Relaxed structures: BiSbSe2Te

In a sheet of BiSbSe2Te, one Te atom in 7 was replaced by P, Cl or I. All runs used one cell of 35 atoms, in which the atoms and the in-plane lattice relaxed.

P substituting for Te in a sheet of BiSbSe2Te, 1 in 7, spin-polarized, relaxed in r2SCAN:
35
Lattice="10.4141 -3.6076 0 -2.0828 10.8227 0 0 0 20.304" pbc="T T F"
Se 6.024 -1.09 6.446
Se 8.346 2.155 6.446
Se 4.375 2.543 6.446
Se 2.083 6.013 6.537
Se 0.027 2.345 6.59
Se 6.287 6.066 6.59
Se -0.066 9.627 6.59
Sb 6.248 1.203 7.815
Sb -0.068 4.806 7.958
Sb 4.204 4.753 7.958
Sb 2.113 8.479 7.958
Sb 8.517 -2.51 8.185
Sb 1.899 1.094 8.185
Sb 8.33 5.024 8.185
P 0 0 9.652
Te 4.137 0.003 10.109
Te 8.343 -0.026 10.109
Te 2.083 3.583 10.068
Te 6.265 3.631 10.109
Te -0.021 7.227 10.068
Te 4.187 7.227 10.068
Bi 6.247 -1.198 12.216
Bi 4.17 2.404 12.216
Bi 8.328 2.402 12.216
Bi 2.083 6.013 12.174
Bi -0.001 2.385 12.255
Bi 6.266 6.021 12.255
Bi -0.016 9.631 12.255
Se 0.049 4.705 13.744
Se 4.232 4.905 13.744
Se 1.967 8.427 13.744
Se 8.322 -2.372 13.805
Se 2.116 1.194 13.805
Se 6.248 1.203 13.761
Se 8.307 4.785 13.805

P substituting for Te in a sheet of BiSbSe2Te, 1 in 7, spin-polarized, relaxed in PBEsol:
35
Lattice="10.2765 -3.5599 0 -2.0553 10.6797 0 0 0 20.304" pbc="T T F"
Se 6.104 -1.159 6.539
Se 8.228 2.306 6.539
Se 4.165 2.413 6.539
Se 2.055 5.933 6.542
Se 0.008 2.31 6.617
Se 6.217 5.972 6.617
Se -0.059 9.518 6.617
Sb 6.166 1.187 7.893
Sb -0.051 4.75 7.986
Sb 4.133 4.701 7.986
Sb 2.083 8.349 7.986
Sb 8.377 -2.462 8.232
Sb 1.901 1.096 8.232
Sb 8.22 4.926 8.232
P 0 0 9.808
Te 4.123 0.01 10.066
Te 8.206 0.006 10.066
Te 6.169 3.544 10.066
Te 2.06 3.574 10.058
Te 0.01 7.109 10.058
Te 4.096 7.116 10.058
Bi -0.007 2.301 12.108
Bi 6.233 5.963 12.108
Bi -0.059 9.536 12.108
Bi 6.154 -1.19 12.221
Bi 4.114 2.386 12.221
Bi 8.23 2.364 12.221
Bi 2.055 5.933 12.214
Se 8.227 -2.373 13.744
Se 2.052 1.182 13.744
Se 0.022 4.608 13.708
Se 4.219 4.835 13.708
Se 8.219 4.751 13.744
Se 1.924 8.356 13.708
Se 6.166 1.187 13.779

Cl substituting for Te in a sheet of BiSbSe2Te, 1 in 7, relaxed in r2SCAN:
35
Lattice="10.5194 -3.644 0 -2.1039 10.9321 0 0 0 20.304" pbc="T T F"
Se -0.062 2.352 6.257
Se 6.41 6.058 6.257
Se -0.036 9.81 6.257
Se 6.525 -1.425 6.626
Se 3.919 2.349 6.626
Se 8.491 2.72 6.626
Se 2.104 6.073 6.619
Sb 8.652 -2.624 7.68
Sb 1.817 1.107 7.68
Sb 8.466 5.161 7.68
Sb 3.988 4.642 8.058
Sb -0.078 5.157 8.058
Sb 2.402 8.421 8.058
Sb 6.312 1.215 8.407
Te 2.03 3.614 10.034
Te 4.27 7.239 10.034
Te 0.011 7.367 10.034
Te 4.193 -0.026 10.061
Te 8.446 0 10.061
Te 6.296 3.67 10.061
Cl 0 0 10.659
Bi 2.104 6.073 12.016
Bi 6.239 -1.205 12.158
Bi 8.443 2.361 12.158
Bi 4.253 2.487 12.158
Bi -0.021 2.394 12.446
Bi 6.353 6.073 12.446
Bi -0.02 9.753 12.446
Se 6.312 1.215 13.674
Se 4.198 4.844 13.726
Se -0.008 4.875 13.726
Se 2.122 8.501 13.726
Se 8.39 -2.443 13.853
Se 2.104 1.244 13.853
Se 8.44 4.844 13.853

Cl substituting for Te in a sheet of BiSbSe2Te, 1 in 7, relaxed in PBEsol:
35
Lattice="10.3661 -3.5909 0 -2.0732 10.7728 0 0 0 20.304" pbc="T T F"
Se 0.006 2.414 6.527
Se 6.2 5.98 6.527
Se 0.015 9.561 6.527
Se 6.366 -1.249 6.637
Se 4.028 2.293 6.637
Se 8.265 2.547 6.637
Se 2.073 5.985 6.581
Sb 8.352 -2.418 7.976
Sb 2.023 1.158 7.976
Sb 0.012 4.817 8.037
Sb 4.115 4.784 8.037
Sb 8.285 4.851 7.976
Sb 2.093 8.354 8.037
Sb 6.22 1.197 8.131
Te 4.14 -0.014 10.042
Te 8.308 0.001 10.042
Te 2.049 3.583 10.024
Te 6.211 3.604 10.042
Te 0.005 7.207 10.024
Te 4.166 7.165 10.024
Cl 0 0 10.295
Bi 2.073 5.985 12.102
Bi 6.224 -1.191 12.168
Bi -0.003 2.382 12.239
Bi 4.149 2.387 12.168
Bi 8.286 2.395 12.168
Bi 6.232 5.989 12.239
Bi -0.009 9.584 12.239
Se 6.22 1.197 13.704
Se 0.004 4.751 13.686
Se 4.177 4.81 13.686
Se 2.039 8.394 13.686
Se 8.286 -2.399 13.753
Se 2.073 1.205 13.753
Se 8.3 4.784 13.753

I substituting for Te in a sheet of BiSbSe2Te, 1 in 7, relaxed in r2SCAN:
35
Lattice="10.5833 -3.6662 0 -2.1167 10.9985 0 0 0 20.304" pbc="T T F"
Se -0.165 2.657 6.5
Se 6.248 5.861 6.5
Se 0.267 9.813 6.5
Se 6.39 -1.207 6.556
Se 4.227 2.402 6.556
Se 8.434 2.471 6.556
Se 2.117 6.11 6.594
Sb 8.455 -2.207 7.848
Sb 2.328 1.114 7.848
Sb 8.267 4.76 7.848
Sb 0.013 4.902 8.03
Sb 4.215 4.893 8.03
Sb 2.122 8.536 8.03
Sb 6.35 1.222 8.113
Te 4.224 0.026 9.994
Te 8.449 -0.021 9.994
Te 6.377 3.661 9.994
I 0 0 10.139
Te 2.061 3.64 10.11
Te 4.284 7.298 10.11
Te 0.005 7.393 10.11
Bi 2.117 6.11 12.006
Bi 6.329 -1.244 12.257
Bi 8.496 2.437 12.257
Bi 4.225 2.473 12.257
Bi 0.02 2.505 12.351
Bi 6.288 6.097 12.351
Bi 0.042 9.729 12.351
Se 6.35 1.222 13.716
Se -0.015 4.894 13.744
Se 4.235 4.873 13.744
Se 2.129 8.564 13.744
Se 8.401 -2.47 13.778
Se 2.127 1.292 13.778
Se 8.522 4.844 13.778

I substituting for Te in a sheet of BiSbSe2Te, 1 in 7, relaxed in PBEsol:
35
Lattice="10.4061 -3.6048 0 -2.0812 10.8144 0 0 0 20.304" pbc="T T F"
Se -0.004 2.458 6.545
Se 6.198 5.977 6.545
Se 0.05 9.589 6.545
Se 6.268 -1.192 6.576
Se 4.159 2.377 6.576
Se 8.304 2.419 6.576
Se 2.081 6.008 6.609
Sb 8.28 -2.342 7.886
Sb 2.157 1.21 7.886
Sb 8.294 4.737 7.886
Sb 6.244 1.202 8.135
Sb 0.024 4.809 8.059
Sb 4.149 4.826 8.059
Sb 2.071 8.39 8.059
Te 4.139 0 10.047
Te 8.337 -0.02 10.047
Te 2.06 3.573 10.043
Te 6.255 3.625 10.047
Te -0.016 7.244 10.043
Te 4.2 7.207 10.043
I 0 0 10.09
Bi 2.081 6.008 12.074
Bi 6.235 -1.189 12.177
Bi 4.177 2.404 12.177
Bi 8.318 2.39 12.177
Bi 0.006 2.456 12.323
Bi 6.195 5.987 12.323
Bi 0.042 9.581 12.323
Se 6.244 1.202 13.709
Se 0.013 4.833 13.731
Se 4.133 4.805 13.731
Se 2.097 8.386 13.731
Se 8.293 -2.395 13.764
Se 2.104 1.225 13.764
Se 8.334 4.775 13.764
